Relaxed structures from a DFT study of Sn on Mg's site in MgO (Fm-3m); neutral

They can include metastable forms, forms that only their symmetry keeps from distorting, and reference structures, such as a clean host or a free molecule. Many lattices were held, and may come from another functional.

A supercell with the defect (31 Mg, 32 O and 1 Sn atoms), relaxed in r2SCAN:
64
Lattice="0 8.3859 0 -8.3859 0 0 0 0 8.3859" pbc="T T T"
Mg -6.254 2.13 0
O -4.192 2.123 0
Mg -2.129 2.13 0
O 0.001 2.273 0
O -6.262 4.192 0
Mg -4.192 4.192 0
O -2.123 4.192 0
Mg 0.001 4.192 0
O 0.001 6.112 0
Mg -6.254 6.254 0
O -4.192 6.262 0
Mg -2.13 6.254 0
Sn -8.385 8.385 0
O -6.111 8.385 0
Mg -4.191 8.385 0
O -2.271 8.385 0
Mg -6.254 -0.001 2.131
O -4.192 -0.001 2.123
Mg -2.129 -0.001 2.131
O -6.292 2.092 2.093
Mg -4.192 2.099 2.099
O -2.092 2.092 2.093
Mg 0.001 2.13 2.131
Mg -6.286 4.192 2.099
O -4.192 4.192 2.104
Mg -2.099 4.192 2.099
O 0.001 4.192 2.123
O -6.292 6.292 2.093
Mg -4.192 6.286 2.099
O -2.092 6.292 2.093
Mg 0.001 6.254 2.131
O 0.001 8.385 2.273
O -6.261 -0.001 4.193
O -2.122 -0.001 4.193
O -8.385 2.123 4.193
Mg -6.286 2.099 4.193
O -4.192 2.103 4.193
Mg -2.099 2.099 4.193
O -6.281 4.192 4.193
Mg -4.192 4.192 4.193
O -2.103 4.192 4.193
Mg 0.001 4.192 4.193
Mg -6.286 6.286 4.193
O -4.192 6.281 4.193
Mg -2.099 6.286 4.193
O 0.001 6.262 4.193
Mg -8.385 8.385 4.193
Mg -4.192 8.385 4.193
O 0.001 8.385 6.113
Mg -6.254 -0.001 6.255
Mg -2.129 -0.001 6.255
O -6.292 2.092 6.293
Mg -4.192 2.098 6.287
O -2.092 2.092 6.293
Mg 0.001 2.13 6.255
Mg -6.286 4.192 6.287
O -4.192 4.192 6.282
Mg -2.099 4.192 6.286
O 0.001 4.192 6.262
O -6.292 6.292 6.293
Mg -4.192 6.286 6.286
O -2.092 6.292 6.293
Mg 0.001 6.254 6.255
O -4.192 8.385 6.262

A supercell with the defect (107 Mg, 108 O and 1 Sn atoms), relaxed in r2SCAN:
216
Lattice="0 12.5789 0 -12.5789 0 0 0 0 12.5789" pbc="T T T"
O -10.281 0 0
Mg -8.317 0 0
O -6.289 0 0
Mg -4.261 0 0
O -2.296 0 0
Sn 0 0 0
Mg -10.445 2.134 0
O -8.362 2.118 0
Mg -6.289 2.116 0
O -4.216 2.118 0
Mg -2.133 2.134 0
O 0 2.297 0
O -10.46 4.217 0
Mg -8.374 4.204 0
O -6.289 4.204 0
Mg -4.204 4.204 0
O -2.118 4.217 0
Mg 0 4.261 0
Mg -10.462 6.289 0
O -8.374 6.289 0
Mg -6.289 6.289 0
O -4.204 6.289 0
Mg -2.116 6.289 0
O 0 6.289 0
Mg 0 8.317 0
O -10.461 8.362 0
Mg -8.374 8.374 0
O -6.289 8.374 0
Mg -4.204 8.374 0
O -2.118 8.362 0
O 0 10.282 0
Mg -10.445 10.445 0
Mg -2.134 10.444 0
O -8.362 10.46 0
Mg -6.289 10.462 0
O -4.216 10.461 0
Mg -10.444 0 2.134
O -8.361 0 2.118
Mg -6.289 0 2.116
O -4.216 0 2.118
Mg -2.133 0 2.135
O -10.483 2.096 2.096
Mg -8.376 2.101 2.101
O -6.289 2.101 2.101
Mg -4.202 2.1 2.101
O -2.096 2.096 2.096
Mg 0 2.134 2.134
Mg -10.478 4.202 2.101
O -8.383 4.196 2.101
Mg -6.289 4.197 2.101
O -4.195 4.195 2.101
Mg -2.1 4.202 2.101
O 0 4.217 2.118
O -10.478 6.289 2.101
Mg -8.382 6.289 2.101
O -6.289 6.289 2.101
Mg -4.197 6.289 2.101
O -2.101 6.289 2.101
Mg 0 6.289 2.116
Mg -10.478 8.376 2.1
O -8.383 8.383 2.101
Mg -6.289 8.382 2.101
O -4.196 8.383 2.101
Mg -2.1 8.376 2.1
O 0 8.362 2.118
Mg 0 10.445 2.134
O -10.483 10.483 2.096
Mg -8.376 10.478 2.1
O -6.289 10.478 2.101
Mg -4.202 10.478 2.1
O -2.096 10.483 2.096
O 0 0 2.298
O -10.46 0 4.217
Mg -8.374 0 4.205
O -6.289 0 4.204
Mg -4.204 0 4.205
O -2.118 0 4.217
Mg -10.478 2.101 4.203
O -8.383 2.101 4.196
Mg -6.289 2.101 4.197
O -4.195 2.101 4.196
Mg -2.1 2.1 4.203
O 0 2.118 4.217
O -10.478 4.196 4.196
Mg -8.383 4.195 4.195
O -6.289 4.195 4.195
Mg -4.195 4.195 4.195
O -2.101 4.196 4.196
Mg 0 4.205 4.205
Mg -10.477 6.289 4.197
O -8.383 6.289 4.195
Mg -6.289 6.289 4.196
O -4.195 6.289 4.195
Mg -2.101 6.289 4.197
O 0 6.289 4.204
O -10.478 8.383 4.196
Mg -8.383 8.384 4.195
O -6.289 8.383 4.195
Mg -4.195 8.384 4.195
O -2.101 8.383 4.196
Mg 0 8.374 4.205
Mg -10.478 10.478 4.202
O -8.383 10.478 4.196
Mg -6.289 10.478 4.197
O -4.196 10.478 4.196
Mg -2.1 10.478 4.203
O 0 10.46 4.217
Mg 0 0 4.262
Mg -10.462 0 6.29
O -8.374 0 6.289
Mg -6.289 0 6.289
O -4.204 0 6.289
Mg -2.116 0 6.289
O 0 0 6.29
O -10.477 2.101 6.29
Mg -8.381 2.101 6.29
O -6.289 2.101 6.29
Mg -4.197 2.101 6.29
O -2.101 2.101 6.29
Mg 0 2.116 6.29
Mg -10.477 4.197 6.29
O -8.383 4.195 6.29
Mg -6.289 4.195 6.29
O -4.195 4.195 6.29
Mg -2.101 4.197 6.29
O 0 4.204 6.29
O -10.478 6.289 6.289
Mg -8.383 6.289 6.289
O -6.289 6.289 6.289
Mg -4.196 6.289 6.289
O -2.101 6.289 6.289
Mg 0 6.289 6.289
Mg -10.477 8.382 6.289
O -8.383 8.383 6.289
Mg -6.289 8.383 6.289
O -4.195 8.383 6.289
Mg -2.101 8.381 6.289
O 0 8.374 6.289
O -10.478 10.478 6.289
Mg -8.382 10.478 6.289
O -6.289 10.478 6.289
Mg -4.197 10.477 6.289
O -2.101 10.477 6.289
Mg 0 10.462 6.289
Mg 0 0 8.318
O -10.46 0 8.362
Mg -8.374 0 8.374
O -6.289 0 8.375
Mg -4.204 -0.001 8.374
O -2.118 -0.001 8.362
Mg -10.478 2.1 8.377
O -8.383 2.101 8.383
Mg -6.289 2.101 8.382
O -4.195 2.1 8.383
Mg -2.1 2.1 8.376
O 0 2.118 8.362
O -10.478 4.195 8.383
Mg -8.383 4.195 8.384
O -6.289 4.195 8.384
Mg -4.195 4.195 8.384
O -2.101 4.195 8.383
Mg 0 4.204 8.374
Mg -10.477 6.289 8.382
O -8.383 6.289 8.383
Mg -6.289 6.289 8.383
O -4.195 6.289 8.383
Mg -2.101 6.289 8.382
O 0 6.289 8.375
O -10.478 8.383 8.383
Mg -8.383 8.383 8.384
O -6.289 8.383 8.383
Mg -4.195 8.383 8.383
O -2.101 8.383 8.383
Mg 0 8.374 8.374
Mg -10.478 10.478 8.376
O -8.383 10.478 8.383
Mg -6.289 10.477 8.382
O -4.196 10.477 8.383
Mg -2.1 10.478 8.376
O 0 10.46 8.362
O 0 -0.001 10.283
Mg -10.444 0 10.445
Mg -2.134 0 10.445
Mg 0 2.134 10.445
Mg 0 10.444 10.445
O -8.361 0 10.461
Mg -6.289 -0.001 10.463
O -4.216 -0.001 10.461
O -10.483 2.096 10.483
Mg -8.376 2.1 10.479
O -6.289 2.101 10.478
Mg -4.202 2.1 10.478
O -2.096 2.096 10.483
Mg -10.478 4.202 10.479
O -8.383 4.195 10.478
Mg -6.289 4.197 10.478
O -4.195 4.195 10.478
Mg -2.1 4.202 10.478
O 0 4.217 10.461
O -10.478 6.289 10.478
Mg -8.382 6.289 10.478
O -6.289 6.289 10.478
Mg -4.197 6.289 10.478
O -2.101 6.289 10.478
Mg 0 6.289 10.463
Mg -10.478 8.376 10.478
O -8.383 8.383 10.478
Mg -6.289 8.381 10.477
O -4.196 8.383 10.478
Mg -2.1 8.376 10.478
O 0 8.361 10.461
O -10.483 10.482 10.483
Mg -8.376 10.478 10.478
O -6.289 10.477 10.478
Mg -4.202 10.478 10.478
O -2.096 10.482 10.483

A supercell with the defect (31 Mg, 32 O and 1 Sn atoms), relaxed in HSE06 with r2SCAN's correction to the forces for the k-mesh:
64
Lattice="0 8.3936 0 -8.3936 0 0 0 0 8.3936" pbc="T T T"
Mg -6.259 2.133 0
O -4.196 2.125 0
Mg -2.133 2.133 0
O 0.001 2.271 0
O -6.266 4.196 0
Mg -4.196 4.196 0
O -2.125 4.196 0
Mg 0.001 4.196 0
O 0.001 6.121 0
Mg -6.258 6.259 0
O -4.196 6.266 0
Mg -2.133 6.259 0
Sn -8.392 8.393 0
O -6.12 8.393 0
Mg -4.195 8.393 0
O -2.27 8.393 0
O -6.297 2.095 2.095
Mg -4.196 2.101 2.102
O -2.095 2.095 2.095
Mg 0.001 2.133 2.134
Mg -6.291 4.196 2.102
O -4.196 4.196 2.106
Mg -2.101 4.196 2.102
O 0.001 4.196 2.126
O -6.297 6.297 2.095
Mg -4.196 6.291 2.102
O -2.095 6.297 2.095
Mg 0.001 6.259 2.134
Mg -6.259 8.393 2.134
O -4.196 8.393 2.126
Mg -2.133 8.393 2.134
O 0.001 8.393 2.272
O -6.266 -0.001 4.197
Mg -4.196 -0.001 4.197
O -2.125 -0.001 4.197
Mg 0.001 -0.001 4.197
Mg -6.291 2.101 4.197
O -4.196 2.105 4.197
Mg -2.101 2.101 4.197
O 0.001 2.125 4.197
O -6.287 4.196 4.197
Mg -4.196 4.196 4.197
O -2.105 4.196 4.197
Mg 0.001 4.196 4.197
Mg -6.291 6.291 4.197
O -4.196 6.287 4.197
Mg -2.101 6.291 4.197
O 0.001 6.266 4.197
O 0.001 8.393 6.122
O -4.196 -0.001 6.267
O -6.297 2.095 6.298
Mg -4.196 2.101 6.292
O -2.095 2.095 6.298
Mg 0.001 2.133 6.26
Mg -6.291 4.196 6.292
O -4.196 4.196 6.288
Mg -2.101 4.196 6.292
O 0.001 4.196 6.267
O -6.297 6.297 6.298
Mg -4.196 6.291 6.292
O -2.095 6.297 6.298
Mg 0.001 6.259 6.259
Mg -6.258 8.393 6.26
Mg -2.133 8.393 6.259

A supercell with the defect (31 Mg, 32 O and 1 Sn atoms), relaxed in PBEsol with r2SCAN's correction to the forces for the k-mesh:
64
Lattice="0 8.4158 0 -8.4158 0 0 0 0 8.4158" pbc="T T T"
Mg -4.207 -0.001 0
O -2.273 -0.001 0
Mg -6.277 2.137 0
O -4.207 2.129 0
Mg -2.136 2.137 0
O 0.001 2.275 0
O -6.285 4.207 0
Mg -4.207 4.207 0
O -2.129 4.207 0
Mg 0.001 4.207 0
O -8.415 6.14 0
Mg -6.277 6.277 0
O -4.207 6.285 0
Mg -2.136 6.277 0
Sn -8.414 8.415 0
O -6.139 8.415 0
O -4.207 -0.001 2.13
Mg -2.136 -0.001 2.137
O -6.314 2.1 2.101
Mg -4.207 2.106 2.107
O -2.1 2.1 2.101
Mg 0.001 2.137 2.137
Mg -6.308 4.207 2.107
O -4.207 4.207 2.111
Mg -2.106 4.207 2.107
O 0.001 4.207 2.13
Mg -8.415 6.277 2.138
O -6.314 6.314 2.101
Mg -4.207 6.308 2.107
O -2.1 6.314 2.101
Mg -6.277 8.415 2.137
O -8.415 -0.001 2.275
Mg -4.207 -0.001 4.208
O -2.129 -0.001 4.208
Mg 0.001 -0.001 4.208
Mg -6.308 2.106 4.208
O -4.207 2.11 4.208
Mg -2.106 2.106 4.208
O 0.001 2.129 4.208
O -6.304 4.207 4.208
Mg -4.207 4.207 4.208
O -2.11 4.207 4.208
Mg 0.001 4.207 4.208
Mg -6.308 6.308 4.208
O -4.207 6.304 4.208
Mg -2.106 6.308 4.208
O 0.001 6.285 4.208
O -6.285 8.415 4.208
O 0.001 8.415 6.14
O -6.314 2.1 6.315
Mg -4.207 2.106 6.309
O -2.1 2.1 6.315
Mg 0.001 2.137 6.278
Mg -6.308 4.207 6.309
O -4.207 4.207 6.305
Mg -2.106 4.207 6.309
O 0.001 4.207 6.286
O -6.314 6.314 6.315
Mg -4.207 6.308 6.309
O -2.1 6.314 6.315
Mg 0.001 6.277 6.278
Mg -6.277 8.415 6.278
O -4.207 8.415 6.286
Mg -2.137 8.415 6.278
